Relaxed structures: Ca2RhAl3

In Ca2RhAl3, one Ca atom in 8 was replaced by Sr, La or Ta. All runs used one cell of 24 atoms, in which the atoms and the lattice relaxed.

Ca2RhAl3 (R-3m), relaxed in PBEsol:
{"group": "R-3m", "cell": {"a": 5.487, "c": 13.276}, "sites": [["Al", "9d", 0, 0.5, 0.5], ["Ca", "6c", 0, 0, 0.3728], ["Rh", "3a", 0, 0, 0]]}

Ca2RhAl3 (R-3m), relaxed in r2SCAN+SOC:
{"group": "R-3m", "cell": {"a": 5.506, "c": 13.423}, "sites": [["Al", "9d", 0, 0.5, 0.5], ["Ca", "6c", 0, 0, 0.3729], ["Rh", "3a", 0, 0, 0]]}

Sr substituting for Ca in Ca2RhAl3 (R-3m), 1 in 8, relaxed in r2SCAN:
{"group": "R3m", "cell": {"a": 11.06, "c": 13.492}, "sites": [["Al", "9b", 0.0837, 0.1674, 0.1668], ["Al", "9b", 0.1658, 0.0829, 0.8376], ["Al", "18c", 0.0011, 0.2529, 0.4979], ["Ca", "3a", 0, 0, 0.372], ["Ca", "9b", 0.1667, 0.3335, 0.7065], ["Ca", "9b", 0.1669, 0.3338, 0.9604], ["Rh", "3a", 0, 0, 0.0034], ["Rh", "9b", 0.006, 0.503, 0.9988], ["Sr", "3a", 0, 0, 0.6269]]}

Sr substituting for Ca in Ca2RhAl3 (R-3m), 1 in 8, relaxed in PBEsol:
{"group": "R3m", "cell": {"a": 11.015, "c": 13.34}, "sites": [["Al", "9b", 0.0835, 0.1671, 0.1666], ["Al", "9b", 0.1663, 0.0831, 0.837], ["Al", "18c", 0.0007, 0.2526, 0.4983], ["Ca", "3a", 0, 0, 0.3721], ["Ca", "9b", 0.1668, 0.3335, 0.7064], ["Ca", "9b", 0.1669, 0.3338, 0.9604], ["Rh", "3a", 0, 0, 0.0026], ["Rh", "9b", 0.0053, 0.5026, 0.9991], ["Sr", "3a", 0, 0, 0.6268]]}

Sr substituting for Ca in Ca2RhAl3 (R-3m), 1 in 8, relaxed in r2SCAN+SOC:
{"group": "R3m", "cell": {"a": 11.058, "c": 13.492}, "sites": [["Al", "9b", 0.0837, 0.1675, 0.1667], ["Al", "9b", 0.1658, 0.0829, 0.8377], ["Al", "18c", 0.0012, 0.2531, 0.4979], ["Ca", "3a", 0, 0, 0.3721], ["Ca", "9b", 0, 0.5, 0.3732], ["Ca", "9b", 0.1669, 0.3337, 0.9604], ["Rh", "3a", 0, 0, 0.0036], ["Rh", "9b", 0.0061, 0.503, 0.9987], ["Sr", "3a", 0, 0, 0.6269]]}

La substituting for Ca in Ca2RhAl3 (R-3m), 1 in 8, relaxed in r2SCAN:
{"group": "R3m", "cell": {"a": 11.058, "c": 13.452}, "sites": [["Al", "9b", 0.0836, 0.1673, 0.168], ["Al", "9b", 0.165, 0.0825, 0.8351], ["Al", "18c", 0.001, 0.2514, 0.4982], ["Ca", "3a", 0, 0, 0.3725], ["Ca", "9b", 0.1668, 0.3335, 0.9604], ["Ca", "9b", 0.1678, 0.3356, 0.7067], ["La", "3a", 0, 0, 0.6263], ["Rh", "3a", 0, 0, 0.0023], ["Rh", "9b", 0.1669, 0.3339, 0.3329]]}

La substituting for Ca in Ca2RhAl3 (R-3m), 1 in 8, relaxed in PBEsol:
{"group": "R3m", "cell": {"a": 11.011, "c": 13.305}, "sites": [["Al", "9b", 0.0835, 0.1671, 0.1678], ["Al", "9b", 0.1653, 0.0826, 0.8348], ["Al", "18c", 0.0007, 0.251, 0.4985], ["Ca", "3a", 0, 0, 0.3726], ["Ca", "9b", 0.1668, 0.3336, 0.9604], ["Ca", "9b", 0.1678, 0.3356, 0.7067], ["La", "3a", 0, 0, 0.6264], ["Rh", "3a", 0, 0, 0.0018], ["Rh", "9b", 0.1674, 0.3347, 0.333]]}

La substituting for Ca in Ca2RhAl3 (R-3m), 1 in 8, relaxed in r2SCAN+SOC:
{"group": "R3m", "cell": {"a": 11.055, "c": 13.458}, "sites": [["Al", "9b", 0.0837, 0.1673, 0.1677], ["Al", "9b", 0.1652, 0.0826, 0.8353], ["Al", "18c", 0.001, 0.2515, 0.4983], ["Ca", "3a", 0, 0, 0.3724], ["Ca", "9b", 0.1668, 0.3335, 0.9604], ["Ca", "9b", 0.1677, 0.3354, 0.7068], ["La", "3a", 0, 0, 0.6265], ["Rh", "3a", 0, 0, 0.0022], ["Rh", "9b", 0.167, 0.334, 0.3329]]}

Ta substituting for Ca in Ca2RhAl3 (R-3m), 1 in 8, relaxed in r2SCAN:
{"group": "R3m", "cell": {"a": 10.954, "c": 13.117}, "sites": [["Al", "9b", 0.0839, 0.1679, 0.1693], ["Al", "9b", 0.1627, 0.0813, 0.822], ["Al", "18c", 0.0001, 0.24, 0.5042], ["Ca", "3a", 0, 0, 0.3747], ["Ca", "9b", 0.0001, 0.5001, 0.6273], ["Ca", "9b", 0.1684, 0.3368, 0.7067], ["Rh", "3a", 0, 0, 0.9936], ["Rh", "9b", 0.1709, 0.3417, 0.3358], ["Ta", "3a", 0, 0, 0.6232]]}

Ta substituting for Ca in Ca2RhAl3 (R-3m), 1 in 8, relaxed in PBEsol:
{"group": "R3m", "cell": {"a": 10.916, "c": 12.982}, "sites": [["Al", "9b", 0.0839, 0.1679, 0.1693], ["Al", "9b", 0.1626, 0.0813, 0.8221], ["Al", "18c", 0.0003, 0.2405, 0.5041], ["Ca", "3a", 0, 0, 0.3752], ["Ca", "9b", 0.0005, 0.5002, 0.6272], ["Ca", "9b", 0.1681, 0.3363, 0.7066], ["Rh", "3a", 0, 0, 0.9945], ["Rh", "9b", 0.1699, 0.3398, 0.3355], ["Ta", "3a", 0, 0, 0.6236]]}

Ta substituting for Ca in Ca2RhAl3 (R-3m), 1 in 8, relaxed in r2SCAN+SOC:
{"group": "R3m", "cell": {"a": 10.946, "c": 13.141}, "sites": [["Al", "9b", 0.0839, 0.1678, 0.1692], ["Al", "9b", 0.1629, 0.0814, 0.8227], ["Al", "18c", 0, 0.2403, 0.5039], ["Ca", "3a", 0, 0, 0.3747], ["Ca", "9b", 0.1667, 0.3334, 0.9606], ["Ca", "9b", 0.1684, 0.3368, 0.7066], ["Rh", "3a", 0, 0, 0.9932], ["Rh", "9b", 0.172, 0.3441, 0.3357], ["Ta", "3a", 0, 0, 0.6242]]}
